Relaxed structures: Zn6S4TeSe

In Zn6S4TeSe, one Zn atom in 12 (next to 3 S and 1 Te) was replaced by Al or Ag. All runs used one cell of 24 atoms, in which the atoms and the lattice relaxed.

Al substituting for Zn (next to 3 S and 1 Te) in Zn6S4TeSe (R3), 1 in 12, relaxed in PBEsol (VASP):
24
Lattice="-6.8052 0 0 3.4026 5.8935 0 -3.4026 1.9645 -12.8153" pbc="T T T"
Zn -5.67 2.148 -12.711
Zn -8.915 3.837 -12.711
Zn -5.831 5.802 -12.711
S -5.694 1.979 -10.398
S -2.245 3.942 -10.398
S -5.672 5.866 -10.398
Zn -3.403 1.964 -9.804
Zn -6.805 3.929 -9.665
Zn -3.403 5.893 -9.659
Te -3.403 1.964 -7.198
Se -6.805 3.929 -7.195
S -3.403 5.893 -7.246
Zn -5.83 1.884 -6.349
Zn -2.259 4.107 -6.349
Zn -5.522 5.796 -6.349
S -5.717 1.965 -3.993
S -2.245 3.968 -3.993
S 1.156 5.853 -3.993
Al 0 3.929 -3.445
Zn -3.403 1.964 -3.225
Zn -3.403 5.893 -3.189
S -3.403 1.964 -0.831
Te 0 3.929 -0.832
Se -3.403 5.893 -0.75

Ag substituting for Zn (next to 3 S and 1 Te) in Zn6S4TeSe (R3), 1 in 12, relaxed in PBEsol (VASP):
24
Lattice="-6.8021 0 0 3.401 5.8908 0 -3.401 1.9636 -12.7338" pbc="T T T"
Zn -5.684 2.131 -12.657
Zn -8.916 3.856 -12.657
Zn -5.806 5.794 -12.657
S -5.701 1.987 -10.329
S -2.231 3.944 -10.329
S -5.672 5.851 -10.329
Zn -3.401 1.964 -9.77
Zn -3.401 5.891 -9.597
Zn -6.802 3.927 -9.529
Te -3.401 1.964 -7.193
S -3.401 5.891 -7.223
Se -6.802 3.927 -7.08
Zn -5.802 1.848 -6.253
Zn -2.301 4.1 -6.253
Zn -5.501 5.833 -6.253
S -5.602 1.809 -3.965
S -2.435 3.947 -3.965
S 1.235 6.026 -3.965
Ag 0 3.927 -3.537
Zn -3.401 1.964 -3.234
Zn -3.401 5.891 -3.186
S -3.401 1.964 -0.836
Te 0 3.927 -0.827
Se -3.401 5.891 -0.731
